Relaxed structures: ScGaAs2

In ScGaAs2 at 4 GPa, every Sc atom was replaced by Y, In or La. Each began in the structure of ScGaAs2, and the atoms and the lattice relaxed at 4 GPa within its symmetry.

YGaAs2 (P3m1), at 4 GPa, relaxed in PBE (GPAW):
{"group": "P3m1", "cell": {"a": 4.163, "c": 7.228}, "sites": [["As", "1a", 0, 0, 0.8455], ["As", "1c", "2/3", "1/3", 0.3989], ["Ga", "1a", 0, 0, 0.5062], ["Y", "1c", "2/3", "1/3", 0.0094]]}

InGaAs2 (P3m1), at 4 GPa, relaxed in PBE (GPAW):
{"group": "P3m1", "cell": {"a": 4.118, "c": 6.818}, "sites": [["As", "1a", 0, 0, 0.8618], ["As", "1c", "2/3", "1/3", 0.3899], ["Ga", "1a", 0, 0, 0.5021], ["In", "1c", "2/3", "1/3", 0.0061]]}

LaGaAs2 (P3m1), at 4 GPa, relaxed in PBE (GPAW):
{"group": "P3m1", "cell": {"a": 4.203, "c": 7.573}, "sites": [["As", "1a", 0, 0, 0.8298], ["As", "1c", "2/3", "1/3", 0.4085], ["Ga", "1a", 0, 0, 0.506], ["La", "1c", "2/3", "1/3", 0.0158]]}
